Crystal record: CaTi2SnS6 (P4/mmm)

CaTi2SnS6 was derived from PbTi2SnO6 (P4/mmm; itself made from PbTiO3 by substitution) by replacing O by S, then replacing Pb by Ca.

Method
VASP relaxed the cell in PBE, with PBE PAW potentials (S, Ca_sv, Ti_sv, Sn_d), a 450 eV cutoff, Gaussian smearing of 0.1 eV. A copy was also relaxed with the machine-learned potential PET-OMAD-S.

Computing times, on virtual CPUs of a shared server
Method | k-points | One run
PBE (VASP) | 7×7×3 | 3.8 min on 1 CPU
PET-OMAD-S | n/a | under 1 s on 1 CPU
One run is the wall time to compute the 10-atom cell from scratch, at fixed geometry with those k-points, plus any analysis of its bands, orbitals and charges, which differs between methods.

A machine-learned potential finds that this structure, once disturbed, distorts and gains at least 211 meV per atom. The density of states is a broadened average over interpolated bands, and can be 20% or more from the value at the Fermi level itself. In a related crystal, the density of states at E_F still moved on a denser k-mesh. The formation energy's elemental references include the S8 molecule. The k-mesh alone can make changes of about 3% in the density of states, so its trend here is hardly resolved.

Structure
data_CaTi2SnS6
_symmetry_space_group_name_H-M 'P4/mmm'
_symmetry_Int_Tables_number 123
_cell_length_a 4.738
_cell_length_b 4.738
_cell_length_c 9.502
_cell_angle_alpha 90
_cell_angle_beta 90
_cell_angle_gamma 90
loop_
_atom_site_label
_atom_site_fract_x
_atom_site_fract_y
_atom_site_fract_z
S1 0 0.5 0.251
S2 0.5 0.5 0
S3 0.5 0.5 0.5
Ti1 0.5 0.5 0.2514
Sn1 0 0 0
Ca1 0 0 0.5

Properties
Method | Formation energy (eV/atom) | Volume per atom (Å³) | Density of states at E_F (states/eV per atom)
PBE | −1.003 | 21.33 | 0.25
PET-OMAD-S | −1.086 | 20.52 | n/a

It has no band gap in PBE, and the states at the Fermi level are mainly S p and Ti d.

Stability
At 0 K, PET-OMAD-S finds it unstable, with imaginary vibration at the zone centre (down to 154i cm⁻¹).